Relaxed structures: Zr2Pt2GaAl

Shear strain was applied to Zr2Pt2GaAl between [1-100] and [0001]. The strain is the decrease of the right angle between them, in hundredths of a radian. Only the atoms relaxed in the strained cells.

Zr2Pt2GaAl (P-6m2), relaxed in PBEsol (VASP):
{"group": "P-6m2", "cell": {"a": 4.478, "c": 5.799}, "sites": [["Al", "1e", "2/3", "1/3", 0], ["Ga", "1d", "1/3", "2/3", 0.5], ["Pt", "1c", "1/3", "2/3", 0], ["Pt", "1f", "2/3", "1/3", 0.5], ["Zr", "2g", 0, 0, 0.2522]]}

Zr2Pt2GaAl (P-6m2), relaxed in SG4 (VASP):
{"group": "P-6m2", "cell": {"a": 4.473, "c": 5.813}, "sites": [["Al", "1e", "2/3", "1/3", 0], ["Ga", "1d", "1/3", "2/3", 0.5], ["Pt", "1c", "1/3", "2/3", 0], ["Pt", "1f", "2/3", "1/3", 0.5], ["Zr", "2g", 0, 0, 0.2521]]}

Zr2Pt2GaAl (P-6m2), +2.25% shear strain between [1-100] and [0001], relaxed in r2SCAN (VASP):
{"group": "Cm", "cell": {"a": 7.752, "b": 4.476, "c": 5.947, "beta": 91.29}, "sites": [["Al", "2a", 0.3334, 0, 0.9999], ["Ga", "2a", 0.1666, 0.5, 0.5], ["Pt", "2a", 0.1666, 0.5, 0.0001], ["Pt", "2a", 0.3334, 0, 0.5001], ["Zr", "2a", 0.0002, 0, 0.252], ["Zr", "2a", 0.4998, 0.5, 0.748]]}

Zr2Pt2GaAl (P-6m2), +2.25% shear strain between [1-100] and [0001], relaxed in PBEsol (VASP):
{"group": "Cm", "cell": {"a": 7.756, "b": 4.478, "c": 5.799, "beta": 91.29}, "sites": [["Al", "2a", 0.3333, 0, 0], ["Ga", "2a", 0.1667, 0.5, 0.5], ["Pt", "2a", 0.1666, 0.5, 0], ["Pt", "2a", 0.3334, 0, 0.5001], ["Zr", "2a", 0.0002, 0, 0.2521], ["Zr", "2a", 0.4998, 0.5, 0.7479]]}

Zr2Pt2GaAl (P-6m2), +2.25% shear strain between [1-100] and [0001], relaxed in SG4 (VASP):
{"group": "Cm", "cell": {"a": 7.748, "b": 4.473, "c": 5.814, "beta": 91.29}, "sites": [["Al", "2a", 0.3333, 0, 0.0001], ["Ga", "2a", 0.1667, 0.5, 0.5], ["Pt", "2a", 0.1666, 0.5, 0.9999], ["Pt", "2a", 0.3334, 0, 0.5], ["Zr", "2a", 0.0002, 0, 0.2521], ["Zr", "2a", 0.4998, 0.5, 0.748]]}

Zr2Pt2GaAl (P-6m2), +4.5% shear strain between [1-100] and [0001], relaxed in r2SCAN (VASP):
{"group": "Cm", "cell": {"a": 7.754, "b": 4.476, "c": 5.948, "beta": 92.58}, "sites": [["Al", "2a", 0.3335, 0, 0.9999], ["Ga", "2a", 0.1665, 0.5, 0.4998], ["Pt", "2a", 0.1665, 0.5, 0.0001], ["Pt", "2a", 0.3335, 0, 0.5002], ["Zr", "2a", 0.0005, 0, 0.252], ["Zr", "2a", 0.4995, 0.5, 0.7479]]}

Zr2Pt2GaAl (P-6m2), +4.5% shear strain between [1-100] and [0001], relaxed in PBEsol (VASP):
{"group": "Cm", "cell": {"a": 7.757, "b": 4.478, "c": 5.8, "beta": 92.58}, "sites": [["Al", "2a", 0.3334, 0, 0.0002], ["Ga", "2a", 0.1666, 0.5, 0.4999], ["Pt", "2a", 0.1663, 0.5, 0.9998], ["Pt", "2a", 0.3337, 0, 0.5001], ["Zr", "2a", 0.0004, 0, 0.2521], ["Zr", "2a", 0.4996, 0.5, 0.7479]]}

Zr2Pt2GaAl (P-6m2), +4.5% shear strain between [1-100] and [0001], relaxed in SG4 (VASP):
{"group": "Cm", "cell": {"a": 7.749, "b": 4.473, "c": 5.815, "beta": 92.58}, "sites": [["Al", "2a", 0.3334, 0, 0.0001], ["Ga", "2a", 0.1666, 0.5, 0.4999], ["Pt", "2a", 0.1663, 0.5, 0.9999], ["Pt", "2a", 0.3337, 0, 0.5001], ["Zr", "2a", 0.0004, 0, 0.252], ["Zr", "2a", 0.4996, 0.5, 0.748]]}

Zr2Pt2GaAl (P-6m2), +6.75% shear strain between [1-100] and [0001], relaxed in r2SCAN (VASP) (doubtful):
{"group": "Cm", "cell": {"a": 7.756, "b": 4.476, "c": 5.95, "beta": 93.87}, "sites": [["Al", "2a", 0.3338, 0, 0.9999], ["Ga", "2a", 0.1663, 0.5, 0.4995], ["Pt", "2a", 0.1663, 0.5, 0.0001], ["Pt", "2a", 0.3337, 0, 0.5008], ["Zr", "2a", 0.0007, 0, 0.2519], ["Zr", "2a", 0.4992, 0.5, 0.7479]]}

Zr2Pt2GaAl (P-6m2), +6.75% shear strain between [1-100] and [0001], relaxed in PBEsol (VASP):
{"group": "Cm", "cell": {"a": 7.76, "b": 4.478, "c": 5.802, "beta": 93.87}, "sites": [["Al", "2a", 0.3335, 0, 0.0003], ["Ga", "2a", 0.1665, 0.5, 0.4997], ["Pt", "2a", 0.1661, 0.5, 0.9997], ["Pt", "2a", 0.334, 0, 0.5002], ["Zr", "2a", 0.0006, 0, 0.252], ["Zr", "2a", 0.4993, 0.5, 0.748]]}

Zr2Pt2GaAl (P-6m2), +6.75% shear strain between [1-100] and [0001], relaxed in SG4 (VASP):
{"group": "Cm", "cell": {"a": 7.752, "b": 4.473, "c": 5.817, "beta": 93.87}, "sites": [["Al", "2a", 0.3335, 0, 0.0003], ["Ga", "2a", 0.1665, 0.5, 0.4997], ["Pt", "2a", 0.166, 0.5, 0.9997], ["Pt", "2a", 0.334, 0, 0.5003], ["Zr", "2a", 0.0005, 0, 0.2519], ["Zr", "2a", 0.4994, 0.5, 0.7481]]}
